Mg2Y4Ni2CuAg (Amm2)

This crystal was derived from MgY2NiAg (Cmmm; itself made from MgGd2Ni2 by substitution) by replacing 50% of the Ag by Cu in an ordered pattern.

Method
PBEsol: plane-wave DFT (Quantum ESPRESSO), gave the structure
PET-OMat-S: machine-learned potential, relaxed for itself
PBE: plane-wave DFT (VASP), relaxed for itself

Computing times, on virtual CPUs of a shared server
Method | k-points | One run
PBEsol (Quantum ESPRESSO) | 4×4×9 | 5.3 min on 8 CPUs
PBE (VASP) | 4×4×9 | not given
r2SCAN (VASP) | 4×4×9 | not given
PET-OMat-S | n/a | under 1 s on 1 CPU
One run is the wall time to compute the 10-atom cell from scratch, at fixed geometry with those k-points, plus any analysis of its bands, orbitals and charges, which differs between methods.

The density of states is a broadened average over interpolated bands, and can be 20% or more from the value at the Fermi level itself. The properties listed below are for a state with no moment on Ni. The k-mesh alone can make changes of about 3% in the density of states, so its trend here is hardly resolved.

Properties
Method | Formation energy (eV/atom) | Volume per atom (Å³) | Bulk modulus (GPa) | Density of states within 0.4 eV of E_F (states/eV per atom)
PBEsol | −0.329 | 20.80 | n/a | 0.77
PET-OMat-S | −0.351 | 21.72 | 62 | n/a
PBE | −0.349 | 21.79 | n/a | 0.79

It has no band gap in PBEsol.

Stability
At 0 K, PET-OMat-S finds no imaginary vibration in a supercell of 20 atoms.

Structure
data_Mg2Y4Ni2CuAg
_symmetry_space_group_name_H-M 'Amm2'
_symmetry_Int_Tables_number 38
_cell_length_a 3.6
_cell_length_b 10.578
_cell_length_c 10.925
_cell_angle_alpha 90
_cell_angle_beta 90
_cell_angle_gamma 90
loop_
_atom_site_label
_atom_site_fract_x
_atom_site_fract_y
_atom_site_fract_z
Mg1 0 0.2503 0.2455
Ni1 0 0.1207 0.0052
Y1 0.5 0.1855 0.4919
Y2 0.5 0 0.8487
Y3 0.5 0 0.1659
Cu1 0 0 0.3751
Ag1 0 0 0.6252